Relaxed structures: Co2AgCu

Films of Co2AgCu with (110) faces were cut to different thicknesses. Each has the bulk's composition, and bare surfaces. The in-plane lattice was held at the bulk's, and all atoms relaxed.

The (110) surface of Co2AgCu (P4mm), 3.8 Å film, spin-polarized, relaxed in PBE:
8
Lattice="7.1947 0 0 0 3.7993 0 0 0 14.9061" pbc="T T F"
Ag 3.63 1.9 6.379
Cu 1.638 0 6.624
Co 5.66 0 6.589
Co 7.058 1.9 6.561
Co 7.058 0 8.345
Cu 1.638 1.9 8.282
Co 5.66 1.9 8.317
Ag 3.63 0 8.527

The (110) surface of Co2AgCu (P4mm), 5.7 Å film, spin-polarized, relaxed in PBE:
12
Lattice="7.1947 0 0 0 3.7993 0 0 0 16.8121" pbc="T T F"
Ag 3.644 1.9 6.295
Cu 1.585 0 6.564
Co 5.709 0 6.621
Co 7.057 1.9 6.678
Ag 3.591 0 8.406
Co 7.131 0 8.406
Cu 1.7 1.9 8.406
Co 5.548 1.9 8.406
Co 7.057 1.9 10.134
Cu 1.585 0 10.248
Co 5.709 0 10.191
Ag 3.644 1.9 10.518

The (110) surface of Co2AgCu (P4mm), 7.6 Å film, spin-polarized, relaxed in PBE:
16
Lattice="7.1947 0 0 0 3.7993 0 0 0 18.7182" pbc="T T F"
Ag 3.676 1.9 6.26
Cu 1.534 0 6.579
Co 5.745 0 6.681
Co 7.048 1.9 6.733
Ag 3.581 0 8.312
Cu 1.697 1.9 8.377
Co 7.129 0 8.506
Co 5.562 1.9 8.462
Co 7.129 1.9 10.212
Cu 1.697 0 10.341
Co 5.562 0 10.256
Ag 3.581 1.9 10.407
Co 7.048 0 11.985
Co 5.745 1.9 12.037
Cu 1.534 1.9 12.139
Ag 3.676 0 12.459
